Cubic V3Fe2Cd6Al2 from first principles

The starting structure is that of Fe5Al8 (I-43m), with the Fe on one of its sites replaced by V, and the Al on one of its sites replaced by Cd.

Method
VASP relaxed the atoms and the lattice in PBE, with PBE PAW potentials (Al, V_pv, Fe_pv, Cd), a 520 eV cutoff, Gaussian smearing of 0.1 eV and 4×4×4 k-points along the computed cell's own vectors. The spins are collinear and spin–orbit coupling is left out, so no moment has an orbital part. An atom's moment is the part within a sphere round it, so the atoms' moments needn't add up to the cell's. In a test, such moments on V to Ni lay typically 0.2 to 0.4 μB from measured ordered moments. In a test, a search of spin orders like the one below ended with antiparallel spins for three in four known antiferromagnets, and with parallel ones for seven in eight ferromagnets.

Computing times, on virtual CPUs of a shared Intel Xeon server
Method | k-points | Work | Runs | Total CPU time
PBE (VASP) | 4×4×4 | 1 cell of 26 atoms, relaxed | 5 | 26 h
A total includes any relaxation, mostly from another method's geometry, and further runs for band edges, spin states, other properties or references, whose cells and meshes can differ.

The PBE formation energy is against the pure elements, each relaxed by the same method, and has no fitted corrections. In a test on known compounds, such values lay typically 0.05 eV per atom from measured enthalpies, and over 0.18 in one case of ten.

Results
Net spin moment of the 26-atom cell: PBE gives 11.65 μB
Formation energy: PBE gives 0.159 eV/atom
Volume: PBE gives 17.60 Å³ per atom

In PBE the state given has antiparallel spins that don't cancel, and no gap or one of under 0.1 eV. Its spins started with sizes of 2.5 μB on V and 3 μB on Fe. The crystal was first relaxed from a start with parallel spins, and two other patterns of signs were then tried at that geometry. The first state is the one given. The nearest other had antiparallel spins that don't cancel, with a net moment of 9.31 μB for this cell, and lay 66 meV per atom of Fe or V above it. An order that wasn't tried may lie lower. The relaxation kept the symmetry of the atoms and their starting spins. Any distortions of under 0.02 Å were then averaged out.

As the formation energy is positive, the crystal is unstable against its elements in this method.

Structure
The crystal is cubic, I-43m (No. 217), with a = 9.709 Å. These and the sites are of the conventional cell, and the computed one has 26 atoms.

Element | Site | Position | Spin moment in PBE (μB)
Al | 8c | 0.1006, 0.1006, 0.8994 | 0.00
V | 12e | 0, 0, 0.3308 | 2.34
Fe | 8c | 0.1504, 0.1504, 0.1504 | −1.60
Cd | 24g | 0.1928, 0.1928, 0.4513 | 0.04